Relaxed structures: ErPt5

In ErPt5, a fraction x of the Er atoms was replaced by La. Every composition used one cell of 12 atoms with 2 of these sites, and the atoms and the lattice relaxed.

ErPt5 (Cmmm), spin-polarized, relaxed in PBEsol (VASP):
{"group": "Cmmm", "cell": {"a": 5.28, "b": 9.162, "c": 4.392}, "sites": [["Er", "2a", 0, 0, 0], ["Pt", "2c", 0, 0.5, 0.5], ["Pt", "4f", 0.25, 0.25, 0.5], ["Pt", "4i", 0, 0.3333, 0]]}

LaPt5 (Cmmm), relaxed in PBEsol (VASP):
{"group": "Cmmm", "cell": {"a": 5.378, "b": 9.308, "c": 4.375}, "sites": [["La", "2a", 0, 0, 0], ["Pt", "2c", 0, 0.5, 0.5], ["Pt", "4f", 0.25, 0.25, 0.5], ["Pt", "4i", 0, 0.3333, 0]]}
